Relaxed structures: B2PSb

A uniaxial stress strained B2PSb along [11-20]. Positive strain is tensile. Indices refer to the conventional cell of the ordered crystal (R3m). The atoms and the rest of the lattice relaxed, so that the only stress is the imposed one.

B2PSb (R3m), relaxed in optB88-vdW (VASP):
{"group": "R3m", "cell": {"a": 3.495, "c": 34.295}, "sites": [["B", "3a", 0, 0, 0.0082], ["B", "3a", 0, 0, 0.2493], ["B", "3a", 0, 0, 0.4913], ["B", "3a", 0, 0, 0.7499], ["P", "3a", 0, 0, 0.4349], ["P", "3a", 0, 0, 0.6925], ["Sb", "3a", 0, 0, 0.1833], ["Sb", "3a", 0, 0, 0.9408]]}

B2PSb (R3m), relaxed in LDA (CP2K):
{"group": "R3m", "cell": {"a": 3.436, "c": 33.685}, "sites": [["B", "3a", 0, 0, 0.0079], ["B", "3a", 0, 0, 0.2494], ["B", "3a", 0, 0, 0.4917], ["B", "3a", 0, 0, 0.75], ["P", "3a", 0, 0, 0.4348], ["P", "3a", 0, 0, 0.6922], ["Sb", "3a", 0, 0, 0.1834], ["Sb", "3a", 0, 0, 0.9406]]}

B2PSb (R3m), -1% uniaxial strain along [11-20], relaxed in r2SCAN (our DFT code):
{"group": "Cm", "cell": {"a": 6.027, "b": 3.439, "c": 11.541, "beta": 99.93}, "sites": [["B", "2a", 0.0081, 0, 0.0237], ["B", "2a", 0.2487, 0, 0.7476], ["B", "2a", 0.25, 0.5, 0.2497], ["B", "2a", 0.4908, 0, 0.4747], ["P", "2a", 0.1924, 0.5, 0.077], ["P", "2a", 0.4349, 0, 0.3049], ["Sb", "2a", 0.1838, 0, 0.5503], ["Sb", "2a", 0.4413, 0.5, 0.822]]}

B2PSb (R3m), -1% uniaxial strain along [11-20], relaxed in PBEsol (our DFT code):
{"group": "Cm", "cell": {"a": 5.997, "b": 3.421, "c": 11.494, "beta": 99.9}, "sites": [["B", "2a", 0.0082, 0, 0.0242], ["B", "2a", 0.2486, 0, 0.7475], ["B", "2a", 0.2499, 0.5, 0.2498], ["B", "2a", 0.4907, 0, 0.4742], ["P", "2a", 0.1924, 0.5, 0.0768], ["P", "2a", 0.4348, 0, 0.3043], ["Sb", "2a", 0.184, 0, 0.5505], ["Sb", "2a", 0.4415, 0.5, 0.8227]]}

B2PSb (R3m), -1% uniaxial strain along [11-20], relaxed in optB88-vdW (VASP):
{"group": "Cm", "cell": {"a": 6.065, "b": 3.46, "c": 11.617, "beta": 99.92}, "sites": [["B", "2a", 0.0085, 0, 0.0247], ["B", "2a", 0.2487, 0, 0.7476], ["B", "2a", 0.25, 0.5, 0.2496], ["B", "2a", 0.4904, 0, 0.4736], ["P", "2a", 0.1925, 0.5, 0.0775], ["P", "2a", 0.4347, 0, 0.3046], ["Sb", "2a", 0.1837, 0, 0.5499], ["Sb", "2a", 0.4415, 0.5, 0.8225]]}

B2PSb (R3m), +1% uniaxial strain along [11-20], relaxed in r2SCAN (our DFT code):
{"group": "Cm", "cell": {"a": 6.006, "b": 3.509, "c": 11.525, "beta": 100.11}, "sites": [["B", "2a", 0.0076, 0, 0.0236], ["B", "2a", 0.2498, 0.5, 0.2498], ["B", "2a", 0.2499, 0, 0.7481], ["B", "2a", 0.4925, 0, 0.4753], ["P", "2a", 0.1922, 0.5, 0.0768], ["P", "2a", 0.4351, 0, 0.3049], ["Sb", "2a", 0.183, 0, 0.55], ["Sb", "2a", 0.4399, 0.5, 0.8215]]}

B2PSb (R3m), +1% uniaxial strain along [11-20], relaxed in PBEsol (our DFT code):
{"group": "Cm", "cell": {"a": 5.974, "b": 3.49, "c": 11.477, "beta": 100.11}, "sites": [["B", "2a", 0.0079, 0, 0.0241], ["B", "2a", 0.2499, 0, 0.7479], ["B", "2a", 0.2499, 0.5, 0.2499], ["B", "2a", 0.4923, 0, 0.4748], ["P", "2a", 0.1921, 0.5, 0.0766], ["P", "2a", 0.4348, 0, 0.3043], ["Sb", "2a", 0.183, 0, 0.5502], ["Sb", "2a", 0.4401, 0.5, 0.8222]]}

B2PSb (R3m), +1% uniaxial strain along [11-20], relaxed in optB88-vdW (VASP):
{"group": "Cm", "cell": {"a": 6.042, "b": 3.53, "c": 11.6, "beta": 100.1}, "sites": [["B", "2a", 0.0079, 0, 0.0245], ["B", "2a", 0.2497, 0.5, 0.2496], ["B", "2a", 0.2499, 0, 0.748], ["B", "2a", 0.4922, 0, 0.4742], ["P", "2a", 0.1924, 0.5, 0.0773], ["P", "2a", 0.435, 0, 0.3046], ["Sb", "2a", 0.1829, 0, 0.5497], ["Sb", "2a", 0.4401, 0.5, 0.8221]]}

B2PSb (R3m), +2% uniaxial strain along [11-20], relaxed in r2SCAN (our DFT code):
{"group": "Cm", "cell": {"a": 5.996, "b": 3.543, "c": 11.517, "beta": 100.2}, "sites": [["B", "2a", 0.0073, 0, 0.0235], ["B", "2a", 0.2497, 0.5, 0.2498], ["B", "2a", 0.2504, 0, 0.7483], ["B", "2a", 0.4934, 0, 0.4756], ["P", "2a", 0.1921, 0.5, 0.0767], ["P", "2a", 0.4352, 0, 0.305], ["Sb", "2a", 0.1826, 0, 0.5499], ["Sb", "2a", 0.4392, 0.5, 0.8213]]}

B2PSb (R3m), +2% uniaxial strain along [11-20], relaxed in PBEsol (our DFT code):
{"group": "Cm", "cell": {"a": 5.957, "b": 3.525, "c": 11.468, "beta": 100.23}, "sites": [["B", "2a", 0.0079, 0, 0.0242], ["B", "2a", 0.25, 0.5, 0.2499], ["B", "2a", 0.2506, 0, 0.7481], ["B", "2a", 0.4932, 0, 0.475], ["P", "2a", 0.1919, 0.5, 0.0765], ["P", "2a", 0.4346, 0, 0.3041], ["Sb", "2a", 0.1823, 0, 0.5501], ["Sb", "2a", 0.4394, 0.5, 0.8221]]}

B2PSb (R3m), +2% uniaxial strain along [11-20], relaxed in optB88-vdW (VASP):
{"group": "Cm", "cell": {"a": 6.031, "b": 3.565, "c": 11.591, "beta": 100.19}, "sites": [["B", "2a", 0.0075, 0, 0.0244], ["B", "2a", 0.2496, 0.5, 0.2496], ["B", "2a", 0.2505, 0, 0.7483], ["B", "2a", 0.4931, 0, 0.4745], ["P", "2a", 0.1923, 0.5, 0.0772], ["P", "2a", 0.4352, 0, 0.3046], ["Sb", "2a", 0.1825, 0, 0.5496], ["Sb", "2a", 0.4394, 0.5, 0.8218]]}

B2PSb (R3m), +2% uniaxial strain along [11-20], relaxed in LDA (CP2K):
{"group": "Cm", "cell": {"a": 5.93, "b": 3.505, "c": 11.387, "beta": 100.22}, "sites": [["B", "2a", 0.0075, 0, 0.0236], ["B", "2a", 0.2499, 0.5, 0.25], ["B", "2a", 0.2505, 0, 0.7485], ["B", "2a", 0.4933, 0, 0.4757], ["P", "2a", 0.1919, 0.5, 0.0764], ["P", "2a", 0.4349, 0, 0.3045], ["Sb", "2a", 0.1826, 0, 0.5499], ["Sb", "2a", 0.4393, 0.5, 0.8215]]}

B2PSb (R3m), +2% uniaxial strain along [11-20], other dimensions held, relaxed in r2SCAN (our DFT code):
{"group": "Cm", "cell": {"a": 6.017, "b": 3.543, "c": 11.533, "beta": 100.02}, "sites": [["B", "2a", 0.0069, 0.5, 0.5244], ["B", "2a", 0.2496, 0.5, 0.2517], ["B", "2a", 0.2503, 0, 0.7502], ["B", "2a", 0.4925, 0.5, 0.9766], ["P", "2a", 0.0648, 0.5, 0.695], ["P", "2a", 0.3076, 0, 0.9233], ["Sb", "2a", 0.0607, 0, 0.1788], ["Sb", "2a", 0.3176, 0.5, 0.4501]]}

B2PSb (R3m), +2% uniaxial strain along [11-20], other dimensions held, relaxed in PBEsol (our DFT code):
{"group": "Cm", "cell": {"a": 5.986, "b": 3.525, "c": 11.486, "beta": 100.0}, "sites": [["B", "2a", 0.0072, 0.5, 0.5249], ["B", "2a", 0.2495, 0.5, 0.2518], ["B", "2a", 0.2501, 0, 0.7501], ["B", "2a", 0.4919, 0.5, 0.976], ["P", "2a", 0.0652, 0.5, 0.6956], ["P", "2a", 0.3077, 0, 0.9234], ["Sb", "2a", 0.0605, 0, 0.1781], ["Sb", "2a", 0.3178, 0.5, 0.45]]}

B2PSb (R3m), +2% uniaxial strain along [11-20], other dimensions held, relaxed in optB88-vdW (VASP):
{"group": "Cm", "cell": {"a": 6.054, "b": 3.565, "c": 11.608, "beta": 100.01}, "sites": [["B", "2a", 0.0073, 0.5, 0.5255], ["B", "2a", 0.2496, 0.5, 0.2517], ["B", "2a", 0.2504, 0, 0.7504], ["B", "2a", 0.4922, 0.5, 0.9756], ["P", "2a", 0.0648, 0.5, 0.6953], ["P", "2a", 0.3074, 0, 0.9227], ["Sb", "2a", 0.0605, 0, 0.1783], ["Sb", "2a", 0.3177, 0.5, 0.4505]]}
